Relaxed structures: Ba2Mg4InGa3

In Ba2Mg4InGa3, one Mg atom in 16 (site 2 of 3) was replaced by Li, Zn or Cd. All runs used one cell of 40 atoms, in which the atoms and the lattice relaxed.

Ba2Mg4InGa3 (P-4m2), relaxed in r2SCAN:
{"group": "P-4m2", "cell": {"a": 4.793, "c": 11.734}, "sites": [["Ba", "2g", 0, 0.5, 0.246], ["Ga", "1d", 0, 0, 0.5], ["Ga", "2g", 0, 0.5, 0.8731], ["In", "1c", 0.5, 0.5, 0.5], ["Mg", "1a", 0, 0, 0], ["Mg", "1b", 0.5, 0.5, 0], ["Mg", "2g", 0, 0.5, 0.6379]]}

Ba2Mg4InGa3 (P-4m2), relaxed in PBEsol:
{"group": "P-4m2", "cell": {"a": 4.729, "c": 11.698}, "sites": [["Ba", "2g", 0, 0.5, 0.2457], ["Ga", "1d", 0, 0, 0.5], ["Ga", "2g", 0, 0.5, 0.8718], ["In", "1c", 0.5, 0.5, 0.5], ["Mg", "1a", 0, 0, 0], ["Mg", "1b", 0.5, 0.5, 0], ["Mg", "2g", 0, 0.5, 0.6391]]}

Ba2Mg4InGa3 (P-4m2), relaxed in r2SCAN+SOC:
{"group": "P-4m2", "cell": {"a": 4.792, "c": 11.728}, "sites": [["Ba", "2g", 0, 0.5, 0.2461], ["Ga", "1d", 0, 0, 0.5], ["Ga", "2g", 0, 0.5, 0.873], ["In", "1c", 0.5, 0.5, 0.5], ["Mg", "1a", 0, 0, 0], ["Mg", "1b", 0.5, 0.5, 0], ["Mg", "2g", 0, 0.5, 0.6378]]}

Li substituting for Mg (site 2 of 3) in Ba2Mg4InGa3 (P-4m2), 1 in 16, relaxed in r2SCAN:
{"group": "I-4m2", "cell": {"a": 9.623, "c": 23.251}, "sites": [["Ba", "8i", 0, 0.2489, 0.8778], ["Ba", "8i", 0, 0.2493, 0.3767], ["Ga", "8h", 0.2496, 0.2504, 0.25], ["Ga", "8i", 0, 0.2498, 0.5631], ["Ga", "8i", 0, 0.2505, 0.0614], ["In", "2c", 0, 0.5, 0.25], ["In", "2d", 0, 0.5, 0.75], ["In", "4e", 0, 0, 0.2499], ["Li", "2a", 0, 0, 0], ["Mg", "2b", 0, 0, 0.5], ["Mg", "4f", 0, 0.5, 0.5008], ["Mg", "8g", 0.2496, 0.2496, 0.5], ["Mg", "8i", 0, 0.2495, 0.1806], ["Mg", "8i", 0, 0.2505, 0.6812]]}

Li substituting for Mg (site 2 of 3) in Ba2Mg4InGa3 (P-4m2), 1 in 16, relaxed in PBEsol:
{"group": "I-4m2", "cell": {"a": 9.492, "c": 23.172}, "sites": [["Ba", "8i", 0, 0.2492, 0.377], ["Ba", "8i", 0, 0.2492, 0.878], ["Ga", "8h", 0.2493, 0.2507, 0.25], ["Ga", "8i", 0, 0.2475, 0.0618], ["Ga", "8i", 0, 0.2499, 0.5636], ["In", "2c", 0, 0.5, 0.25], ["In", "2d", 0, 0.5, 0.75], ["In", "4e", 0, 0, 0.2498], ["Li", "2a", 0, 0, 0], ["Mg", "2b", 0, 0, 0.5], ["Mg", "4f", 0, 0.5, 0.5003], ["Mg", "8g", 0.2497, 0.2497, 0.5], ["Mg", "8i", 0, 0.2498, 0.1797], ["Mg", "8i", 0, 0.2504, 0.6806]]}

Li substituting for Mg (site 2 of 3) in Ba2Mg4InGa3 (P-4m2), 1 in 16, relaxed in r2SCAN+SOC:
{"group": "I-4m2", "cell": {"a": 9.622, "c": 23.242}, "sites": [["Ba", "8i", 0, 0.2489, 0.8778], ["Ba", "8i", 0, 0.2493, 0.3767], ["Ga", "8h", 0.2496, 0.2504, 0.25], ["Ga", "8i", 0, 0.2498, 0.5631], ["Ga", "8i", 0, 0.2505, 0.0614], ["In", "2c", 0, 0.5, 0.25], ["In", "2d", 0, 0.5, 0.75], ["In", "4e", 0, 0, 0.2499], ["Li", "2a", 0, 0, 0], ["Mg", "2b", 0, 0, 0.5], ["Mg", "4f", 0, 0.5, 0.5008], ["Mg", "8g", 0.2496, 0.2496, 0.5], ["Mg", "8i", 0, 0.2495, 0.1807], ["Mg", "8i", 0, 0.2505, 0.6813]]}

Zn substituting for Mg (site 2 of 3) in Ba2Mg4InGa3 (P-4m2), 1 in 16, relaxed in r2SCAN:
{"group": "I-4m2", "cell": {"a": 9.556, "c": 23.337}, "sites": [["Ba", "8i", 0, 0.2475, 0.8791], ["Ba", "8i", 0, 0.2493, 0.377], ["Ga", "8h", 0.2496, 0.2504, 0.25], ["Ga", "8i", 0, 0.2377, 0.0603], ["Ga", "8i", 0, 0.2496, 0.5638], ["In", "2c", 0, 0.5, 0.25], ["In", "2d", 0, 0.5, 0.75], ["In", "4e", 0, 0, 0.2497], ["Mg", "2b", 0, 0, 0.5], ["Mg", "4f", 0, 0.5, 0.5006], ["Mg", "8g", 0.248, 0.248, 0.5], ["Mg", "8i", 0, 0.2499, 0.18], ["Mg", "8i", 0, 0.2509, 0.681], ["Zn", "2a", 0, 0, 0]]}

Zn substituting for Mg (site 2 of 3) in Ba2Mg4InGa3 (P-4m2), 1 in 16, relaxed in PBEsol:
{"group": "I-4m2", "cell": {"a": 9.436, "c": 23.219}, "sites": [["Ba", "8i", 0, 0.2479, 0.8793], ["Ba", "8i", 0, 0.2493, 0.3772], ["Ga", "8h", 0.2492, 0.2508, 0.25], ["Ga", "8i", 0, 0.2364, 0.0607], ["Ga", "8i", 0, 0.2499, 0.5643], ["In", "2c", 0, 0.5, 0.25], ["In", "2d", 0, 0.5, 0.75], ["In", "4e", 0, 0, 0.2495], ["Mg", "2b", 0, 0, 0.5], ["Mg", "4f", 0, 0.5, 0.0001], ["Mg", "8g", 0.2481, 0.2481, 0.5], ["Mg", "8i", 0, 0.2501, 0.179], ["Mg", "8i", 0, 0.2507, 0.6805], ["Zn", "2a", 0, 0, 0]]}

Zn substituting for Mg (site 2 of 3) in Ba2Mg4InGa3 (P-4m2), 1 in 16, relaxed in r2SCAN+SOC:
{"group": "I-4m2", "cell": {"a": 9.556, "c": 23.325}, "sites": [["Ba", "8i", 0, 0.2475, 0.8791], ["Ba", "8i", 0, 0.2493, 0.377], ["Ga", "8h", 0.2496, 0.2504, 0.25], ["Ga", "8i", 0, 0.2377, 0.0604], ["Ga", "8i", 0, 0.2496, 0.5638], ["In", "2c", 0, 0.5, 0.25], ["In", "2d", 0, 0.5, 0.75], ["In", "4e", 0, 0, 0.2498], ["Mg", "2b", 0, 0, 0.5], ["Mg", "4f", 0, 0.5, 0.5006], ["Mg", "8g", 0.248, 0.248, 0.5], ["Mg", "8i", 0, 0.2499, 0.1801], ["Mg", "8i", 0, 0.2509, 0.681], ["Zn", "2a", 0, 0, 0]]}

Cd substituting for Mg (site 2 of 3) in Ba2Mg4InGa3 (P-4m2), 1 in 16, relaxed in r2SCAN:
{"group": "I-4m2", "cell": {"a": 9.568, "c": 23.48}, "sites": [["Ba", "8i", 0, 0.2483, 0.8778], ["Ba", "8i", 0, 0.2496, 0.377], ["Cd", "2a", 0, 0, 0], ["Ga", "8h", 0.2496, 0.2504, 0.75], ["Ga", "8i", 0, 0.249, 0.0632], ["Ga", "8i", 0, 0.2499, 0.5638], ["In", "2c", 0, 0.5, 0.25], ["In", "2d", 0, 0.5, 0.75], ["In", "4e", 0, 0, 0.2502], ["Mg", "2b", 0, 0, 0.5], ["Mg", "4f", 0, 0.5, 0.5007], ["Mg", "8g", 0.2492, 0.2492, 0.5], ["Mg", "8i", 0, 0.25, 0.1812], ["Mg", "8i", 0, 0.2506, 0.6809]]}

Cd substituting for Mg (site 2 of 3) in Ba2Mg4InGa3 (P-4m2), 1 in 16, relaxed in PBEsol:
{"group": "I-4m2", "cell": {"a": 9.434, "c": 23.419}, "sites": [["Ba", "8i", 0, 0.2483, 0.8781], ["Ba", "8i", 0, 0.2497, 0.3773], ["Cd", "2a", 0, 0, 0], ["Ga", "8h", 0.2497, 0.2503, 0.75], ["Ga", "8i", 0, 0.2478, 0.0638], ["Ga", "8i", 0, 0.25, 0.5643], ["In", "2c", 0, 0.5, 0.25], ["In", "2d", 0, 0.5, 0.75], ["In", "4e", 0, 0, 0.2501], ["Mg", "2b", 0, 0, 0.5], ["Mg", "4f", 0, 0.5, 0.5004], ["Mg", "8g", 0.2496, 0.2496, 0.5], ["Mg", "8i", 0, 0.2501, 0.1805], ["Mg", "8i", 0, 0.2505, 0.6802]]}

Cd substituting for Mg (site 2 of 3) in Ba2Mg4InGa3 (P-4m2), 1 in 16, relaxed in r2SCAN+SOC:
{"group": "I-4m2", "cell": {"a": 9.567, "c": 23.468}, "sites": [["Ba", "8i", 0, 0.2482, 0.8778], ["Ba", "8i", 0, 0.2496, 0.377], ["Cd", "2a", 0, 0, 0], ["Ga", "8h", 0.2496, 0.2504, 0.75], ["Ga", "8i", 0, 0.2489, 0.0633], ["Ga", "8i", 0, 0.2499, 0.5638], ["In", "2c", 0, 0.5, 0.25], ["In", "2d", 0, 0.5, 0.75], ["In", "4e", 0, 0, 0.2502], ["Mg", "2b", 0, 0, 0.5], ["Mg", "4f", 0, 0.5, 0.5007], ["Mg", "8g", 0.2492, 0.2492, 0.5], ["Mg", "8i", 0, 0.25, 0.1813], ["Mg", "8i", 0, 0.2506, 0.6809]]}
